Relaxed structures: GaAlP2

One point defect at a time was put into GaAlP2: Al vacancy; P-on-Ga antisite; Ga interstitial. The perfect cell has 36 atoms. Its lattice was held, and the atoms relaxed.

A neutral Al vacancy in GaAlP2 (P3m1), 36-atom cell, spin-polarized, relaxed in PBEsol (VASP):
{"group": "R3m", "cell": {"a": 11.539, "c": 18.999}, "sites": [["Al", "3a", 0, 0, 0.499], ["Al", "3a", 0, 0, 0.8337], ["Al", "18c", 0.0003, 0.3291, 0.1661], ["Ga", "9b", 0.1091, 0.2182, 0.3318], ["Ga", "9b", 0.1108, 0.2216, 0.004], ["Ga", "9b", 0.111, 0.222, 0.6669], ["P", "3a", 0, 0, 0.2844], ["P", "3a", 0, 0, 0.6243], ["P", "3a", 0, 0, 0.9586], ["P", "9b", 0.1041, 0.2081, 0.1275], ["P", "9b", 0.1109, 0.2219, 0.7912], ["P", "9b", 0.1111, 0.5555, 0.1238], ["P", "18c", 0.0002, 0.3328, 0.9585]]}

A neutral P-on-Ga antisite in GaAlP2 (P3m1), 36-atom cell, relaxed in PBEsol (VASP):
{"group": "R3m", "cell": {"a": 11.539, "c": 18.999}, "sites": [["Al", "9b", 0.2218, 0.1109, 0.9448], ["Al", "9b", 0.2221, 0.4441, 0.2772], ["Al", "9b", 0.2221, 0.4441, 0.9441], ["Ga", "3a", 0, 0, 0.1116], ["Ga", "3a", 0, 0, 0.7777], ["Ga", "18c", 0.0001, 0.3324, 0.7786], ["P", "3a", 0, 0, 0.2361], ["P", "3a", 0, 0, 0.4433], ["P", "3a", 0, 0, 0.5696], ["P", "3a", 0, 0, 0.9023], ["P", "9b", 0.2207, 0.4414, 0.069], ["P", "9b", 0.222, 0.111, 0.7357], ["P", "9b", 0.2221, 0.4442, 0.7364], ["P", "18c", 0.0002, 0.3335, 0.5695]]}

A neutral Ga interstitial in GaAlP2 (P3m1), 36-atom cell, relaxed in PBEsol (VASP):
{"group": "R3m", "cell": {"a": 11.539, "c": 18.999}, "sites": [["Al", "9b", 0.1003, 0.5501, 0.7186], ["Al", "9b", 0.1095, 0.5548, 0.0559], ["Al", "9b", 0.1109, 0.5554, 0.3899], ["Ga", "3a", 0, 0, 0.12], ["Ga", "9b", 0.2158, 0.1079, 0.5579], ["Ga", "9b", 0.2203, 0.4406, 0.8885], ["Ga", "9b", 0.2218, 0.4435, 0.5563], ["P", "9b", 0.1041, 0.552, 0.8461], ["P", "9b", 0.1101, 0.2203, 0.8478], ["P", "9b", 0.1108, 0.5554, 0.1804], ["P", "9b", 0.2151, 0.1075, 0.3452], ["P", "9b", 0.2212, 0.1106, 0.6818], ["P", "9b", 0.222, 0.4441, 0.6809]]}
